Monoclinic TaWMoSe6 from first principles

The starting structure is that of MoSe2 (R3m), with 1/3 of the Mo replaced by Ta and 1/3 of the Mo replaced by W in one ordered arrangement.

Structure relaxed by r2SCAN+D3(BJ) in our DFT code. Also run on that structure: the hybrid HSE06+D3(BJ) (our DFT code). Relaxed separately: rVV10 (our DFT code).

Computing times, on virtual CPUs of a shared AMD EPYC server
Method | k-points | One run
r2SCAN+D3(BJ) (our DFT code) | 9×9×9 | 3.2 min on 2 CPUs
r2SCAN+D3(BJ) (VASP) | 9×9×9 | not given
rVV10 (our DFT code) | 9×9×9 | 2.1 min on 2 CPUs
r2SCAN (our DFT code) | 9×9×9 | 2.1 min on 2 CPUs
r2SCAN-L (VASP) | 9×9×9 | not given
HSE06+D3(BJ) (our DFT code) | 9×9×9 | 2.3 min on 16 CPUs
One run is the wall time to compute the 9-atom cell from scratch, at fixed geometry with those k-points, plus any analysis of its bands, orbitals and charges, which differs between methods.

HSE06+D3(BJ) tends to make a metal's bands too wide and its moments too large, so a GGA is often nearer to measurement. The density of states is a broadened average over interpolated bands, and can be 20% or more from the value at the Fermi level itself.

The crystal is monoclinic (Cm). Its primitive cell in extended XYZ format, in Å:
9
Lattice="0 -3.3568 0 -6.4683 1.6784 -0.0728 -1.2036 1.6784 -8.6531" pbc="T T T"
Se -4.938 0 -1.233
Se -1.78 -1.678 -0.7
Se -5.386 1.678 -4.172
Se -2.159 0 -3.644
Se -5.78 0 -7.036
Se -2.561 1.678 -6.515
Mo -0.674 -1.678 -4.842
Ta -6.726 1.678 -1.973
W -7.533 1.678 -7.749

Formation energy (eV/atom): r2SCAN+D3(BJ) gives −0.760, rVV10 gives −0.591
Volume per atom (Å³): r2SCAN+D3(BJ) gives 20.84, rVV10 gives 21.71
Density of states at E_F (states/eV per atom): r2SCAN+D3(BJ) gives 0.36, HSE06+D3(BJ) gives 0.29, rVV10 gives 0.42

It has no band gap in r2SCAN+D3(BJ), and the states at the Fermi level are mainly Ta d, Mo d and Se p. It has none in HSE06+D3(BJ) either.